Relaxed structures: GeSnC2

A uniaxial stress strained GeSnC2 along [0001]. Positive strain is tensile. The atoms and the rest of the lattice relaxed, so that the only stress is the imposed one.

GeSnC2 (R3m), +0.8% uniaxial strain along [0001], relaxed in PBE (VASP):
{"group": "R3m", "cell": {"a": 3.421, "c": 17.679}, "sites": [["C", "3a", 0, 0, 0.3965], ["C", "3a", 0, 0, 0.4841], ["Ge", "3a", 0, 0, 0.858], ["Sn", "3a", 0, 0, 0.0114]]}

GeSnC2 (R3m), +1.6% uniaxial strain along [0001], relaxed in PBE (VASP):
{"group": "R3m", "cell": {"a": 3.419, "c": 17.819}, "sites": [["C", "3a", 0, 0, 0.3968], ["C", "3a", 0, 0, 0.4838], ["Ge", "3a", 0, 0, 0.8578], ["Sn", "3a", 0, 0, 0.0115]]}

GeSnC2 (R3m), +2.4% uniaxial strain along [0001], relaxed in PBE (VASP):
{"group": "R3m", "cell": {"a": 3.417, "c": 17.959}, "sites": [["C", "3a", 0, 0, 0.3972], ["C", "3a", 0, 0, 0.4835], ["Ge", "3a", 0, 0, 0.8577], ["Sn", "3a", 0, 0, 0.0116]]}

GeSnC2 (R3m), +2.4% uniaxial strain along [0001], other dimensions held, relaxed in PBE (VASP):
{"group": "R3m", "cell": {"a": 3.424, "c": 17.959}, "sites": [["C", "3a", 0, 0, 0.5165], ["C", "3a", 0, 0, 0.6028], ["Ge", "3a", 0, 0, 0.1424], ["Sn", "3a", 0, 0, 0.9883]]}
